Relaxed structures: K2ZrF6

Films of K2ZrF6 were cut with (010) or (110) faces. Each has the bulk's composition, and bare surfaces. The in-plane lattice was held at the bulk's, and all atoms relaxed.

K2ZrF6 (C2/c), relaxed in r2SCAN+SOC:
{"group": "C2/c", "cell": {"a": 6.553, "b": 11.378, "c": 6.937, "beta": 90.96}, "sites": [["F", "8f", 0.0388, 0.4004, 0.4546], ["F", "8f", 0.1909, 0.307, 0.7794], ["F", "8f", 0.209, 0.0149, 0.785], ["K", "8f", 0.0233, 0.1569, 0.503], ["Zr", "4e", 0, 0.4529, 0.75]]}

The (010) surface of K2ZrF6 (C2/c), 11.4 Å film, relaxed in HSE06:
36
Lattice="6.9856 -0.0031 0 -0.0368 6.6058 0 0 0 23.0885" pbc="T T F"
F 5.547 1.323 6.611
F 4.895 5.278 6.611
K 3.513 3.022 7.011
K 6.928 3.579 7.011
F 3.181 0.351 7.542
F 0.275 6.253 7.542
Zr 5.239 -0.002 8.134
F 1.396 1.905 8.38
F 2.06 4.7 8.38
F 4.854 1.88 8.942
F 5.588 4.721 8.942
Zr 1.746 -0.001 9.109
F 6.688 0.347 9.753
F 3.754 6.254 9.753
K 6.932 3.123 10.556
K 3.51 3.478 10.556
F 1.986 1.257 10.745
F 1.47 5.347 10.745
F 4.981 2.042 12.343
F 5.461 4.559 12.343
K 0.035 0.177 12.533
K 3.421 6.427 12.533
F 0.279 2.953 13.335
F 3.177 3.652 13.335
Zr 5.221 3.301 13.979
F 2.114 1.419 14.147
F 1.342 5.185 14.147
F 5.571 1.395 14.709
F 4.87 5.206 14.709
Zr 1.728 3.302 14.954
F 3.786 2.949 15.546
F 6.656 3.652 15.546
K 3.454 0.278 16.078
K 0.002 6.327 16.078
F 1.42 1.977 16.478
F 2.036 4.627 16.478

The (010) surface of K2ZrF6 (C2/c), 11.4 Å film, relaxed in PBEsol:
36
Lattice="6.9353 0 0 -0.0338 6.534 0 0 0 23.0885" pbc="T T F"
F 5.508 1.322 6.629
F 4.861 5.212 6.629
K 3.493 2.99 7.054
K 6.877 3.544 7.054
F 3.151 0.349 7.564
F 0.283 6.185 7.564
Zr 5.201 0 8.158
F 1.385 1.907 8.42
F 2.049 4.627 8.42
F 4.824 1.885 8.962
F 5.546 4.649 8.962
Zr 1.734 0 9.145
F 6.632 0.341 9.789
F 3.737 6.193 9.789
K 6.884 3.087 10.56
K 3.485 3.447 10.56
F 1.967 1.257 10.786
F 1.467 5.277 10.786
F 4.951 2.01 12.303
F 5.418 4.524 12.303
K 0.035 0.18 12.529
K 3.399 6.354 12.529
F 0.286 2.926 13.3
F 3.147 3.608 13.3
Zr 5.185 3.267 13.943
F 2.095 1.382 14.126
F 1.339 5.152 14.126
F 5.533 1.36 14.668
F 4.836 5.174 14.668
Zr 1.717 3.267 14.931
F 3.768 2.918 15.525
F 6.601 3.616 15.525
K 3.426 0.277 16.034
K 0.008 6.257 16.034
F 1.411 1.945 16.459
F 2.023 4.589 16.459

The (010) surface of K2ZrF6 (C2/c), 11.4 Å film, relaxed in r2SCAN:
36
Lattice="6.9383 -0.0396 0 -0.071 6.5531 0 0 0 23.0885" pbc="T T F"
F 5.513 1.291 6.627
F 4.823 5.203 6.627
K 3.475 2.978 7.057
K 6.862 3.516 7.057
F 3.149 0.333 7.576
F 0.249 6.2 7.576
Zr 5.204 -0.03 8.161
F 1.383 1.904 8.439
F 2.015 4.629 8.439
F 4.839 1.866 8.962
F 5.497 4.628 8.962
Zr 1.735 -0.01 9.167
F 6.631 0.297 9.806
F 3.705 6.197 9.806
K 6.869 3.042 10.546
K 3.467 3.451 10.546
F 1.971 1.25 10.807
F 1.427 5.284 10.807
F 4.932 1.987 12.282
F 5.405 4.506 12.282
K 0.034 0.195 12.542
K 3.364 6.339 12.542
F 0.272 2.94 13.283
F 3.126 3.594 13.283
Zr 5.168 3.247 13.921
F 2.063 1.371 14.127
F 1.335 5.162 14.127
F 5.519 1.333 14.649
F 4.817 5.161 14.649
Zr 1.699 3.267 14.927
F 3.754 2.904 15.513
F 6.583 3.59 15.513
K 3.428 0.259 16.032
K -0.03 6.274 16.032
F 1.389 1.946 16.462
F 2.009 4.587 16.462

The (010) surface of K2ZrF6 (C2/c), 11.4 Å film, relaxed in r2SCAN+SOC:
36
Lattice="6.9433 -0.0322 0 -0.0641 6.545 0 0 0 23.0885" pbc="T T F"
F 5.517 1.296 6.626
F 4.834 5.201 6.626
K 3.48 2.979 7.053
K 6.871 3.518 7.053
F 3.152 0.336 7.575
F 0.255 6.193 7.575
Zr 5.207 -0.024 8.161
F 1.384 1.904 8.437
F 2.023 4.625 8.437
F 4.842 1.869 8.961
F 5.509 4.627 8.961
Zr 1.736 -0.008 9.166
F 6.637 0.305 9.804
F 3.714 6.192 9.804
K 6.877 3.047 10.548
K 3.474 3.45 10.548
F 1.972 1.251 10.805
F 1.435 5.277 10.805
F 4.939 1.989 12.283
F 5.412 4.508 12.283
K 0.034 0.194 12.541
K 3.373 6.335 12.541
F 0.275 2.935 13.284
F 3.133 3.593 13.284
Zr 5.175 3.248 13.923
F 2.069 1.371 14.127
F 1.338 5.158 14.127
F 5.527 1.336 14.652
F 4.824 5.161 14.652
Zr 1.704 3.264 14.927
F 3.759 2.904 15.514
F 6.592 3.593 15.514
K 3.431 0.262 16.036
K -0.024 6.267 16.036
F 1.394 1.945 16.462
F 2.013 4.584 16.462

The (110) surface of K2ZrF6 (C2/c), 11.3 Å film, relaxed in HSE06:
36
Lattice="6.9857 -0.0016 0 -0.0185 6.647 0 0 0 23.0114" pbc="T T F"
F 5.276 3.417 6.476
K 3.567 1.382 6.924
F 1.748 5.937 6.933
F 5.224 5.981 6.914
K 6.942 1.364 6.951
F 3.188 3.966 8.035
F 0.335 3.949 8.078
Zr 5.251 4.447 8.238
F 1.786 0.958 8.745
F 5.235 2.355 8.703
Zr 1.757 5.473 8.896
F 6.701 6.022 9.048
F 3.795 6 9.099
F 1.794 3.916 10.224
F 5.284 4.235 10.273
K 0.045 1.805 10.645
K 3.487 1.787 10.677
F 1.729 6.293 10.829
F 5.289 0.445 12.182
K 3.531 4.951 12.334
K -0.013 4.935 12.367
F 1.735 2.503 12.739
F 5.225 2.822 12.787
F 3.223 0.738 13.912
F 0.317 0.716 13.963
Zr 5.261 1.265 14.115
F 1.784 4.383 14.309
F 5.232 5.78 14.267
Zr 1.767 2.291 14.773
F 6.683 2.789 14.933
F 3.831 2.772 14.977
F 1.795 0.757 16.097
F 5.27 0.801 16.078
K 0.076 5.374 16.061
K 3.451 5.356 16.088
F 1.742 3.321 16.535

The (110) surface of K2ZrF6 (C2/c), 11.3 Å film, relaxed in PBEsol:
36
Lattice="6.9353 0 0 -0.0169 6.58 0 0 0 23.0114" pbc="T T F"
F 5.236 3.365 6.511
F 5.189 5.926 6.934
K 6.89 1.344 7
K 3.543 1.36 6.976
F 1.738 5.886 6.961
F 0.345 3.894 8.109
F 3.153 3.911 8.071
Zr 5.213 4.401 8.271
F 5.199 2.306 8.736
F 1.77 0.972 8.777
Zr 1.745 5.42 8.926
F 3.783 5.954 9.125
F 6.64 5.975 9.08
F 1.778 3.869 10.264
F 5.244 4.182 10.306
K 0.042 1.792 10.66
K 3.463 1.774 10.689
F 1.721 6.248 10.857
F 5.248 0.424 12.154
K 3.506 4.897 12.322
K -0.008 4.88 12.352
F 1.725 2.49 12.706
F 5.191 2.802 12.747
F 0.329 0.697 13.932
F 3.186 0.718 13.886
Zr 5.224 1.252 14.085
F 5.199 5.699 14.235
F 1.77 4.366 14.275
Zr 1.756 2.271 14.741
F 3.816 2.761 14.941
F 6.625 2.777 14.902
F 5.231 0.786 16.05
K 0.079 5.328 16.012
K 3.426 5.312 16.035
F 1.78 0.746 16.078
F 1.733 3.307 16.501

The (110) surface of K2ZrF6 (C2/c), 11.3 Å film, relaxed in r2SCAN:
36
Lattice="6.9383 -0.0196 0 -0.0355 6.5625 0 0 0 23.0114" pbc="T T F"
F 5.226 3.365 6.49
K 3.537 1.361 6.936
F 5.178 5.915 6.927
K 6.902 1.35 6.971
F 1.721 5.872 6.957
F 0.333 3.888 8.116
F 3.137 3.894 8.076
Zr 5.2 4.385 8.266
F 5.193 2.285 8.711
F 1.774 0.989 8.769
Zr 1.732 5.419 8.931
F 3.774 5.947 9.125
F 6.623 5.955 9.085
F 1.762 3.869 10.277
F 5.221 4.148 10.306
K 0.032 1.797 10.651
K 3.472 1.778 10.683
F 1.706 6.252 10.863
F 5.247 0.382 12.148
K 3.482 4.856 12.329
K -0.017 4.857 12.36
F 1.732 2.486 12.706
F 5.191 2.765 12.735
F 0.33 0.679 13.927
F 3.179 0.687 13.886
Zr 5.221 1.215 14.08
F 5.179 5.645 14.243
F 1.76 4.349 14.301
Zr 1.753 2.249 14.746
F 3.816 2.741 14.935
F 6.62 2.746 14.896
K 0.051 5.284 16.04
F 1.775 0.719 16.084
F 5.232 0.762 16.054
K 3.417 5.274 16.076
F 1.727 3.269 16.521

The (110) surface of K2ZrF6 (C2/c), 11.3 Å film, relaxed in r2SCAN+SOC:
36
Lattice="6.9435 -0.0161 0 -0.0322 6.568 0 0 0 23.0114" pbc="T T F"
F 5.232 3.376 6.494
K 3.54 1.369 6.942
F 5.185 5.928 6.93
K 6.907 1.359 6.976
F 1.725 5.883 6.959
F 0.335 3.897 8.117
F 3.143 3.904 8.077
Zr 5.207 4.397 8.268
F 5.198 2.296 8.714
F 1.775 0.993 8.771
Zr 1.735 5.428 8.933
F 3.778 5.958 9.127
F 6.632 5.968 9.086
F 1.766 3.876 10.277
F 5.228 4.161 10.308
K 0.032 1.8 10.652
K 3.473 1.781 10.685
F 1.711 6.259 10.864
F 5.251 0.384 12.147
K 3.488 4.862 12.326
K -0.013 4.86 12.359
F 1.734 2.483 12.704
F 5.196 2.767 12.734
F 0.33 0.676 13.925
F 3.184 0.685 13.884
Zr 5.226 1.215 14.079
F 5.187 5.65 14.24
F 1.763 4.347 14.297
Zr 1.755 2.246 14.743
F 3.819 2.739 14.934
F 6.627 2.746 14.895
K 0.055 5.285 16.035
F 1.777 0.716 16.081
F 5.236 0.76 16.052
K 3.422 5.274 16.07
F 1.73 3.268 16.518
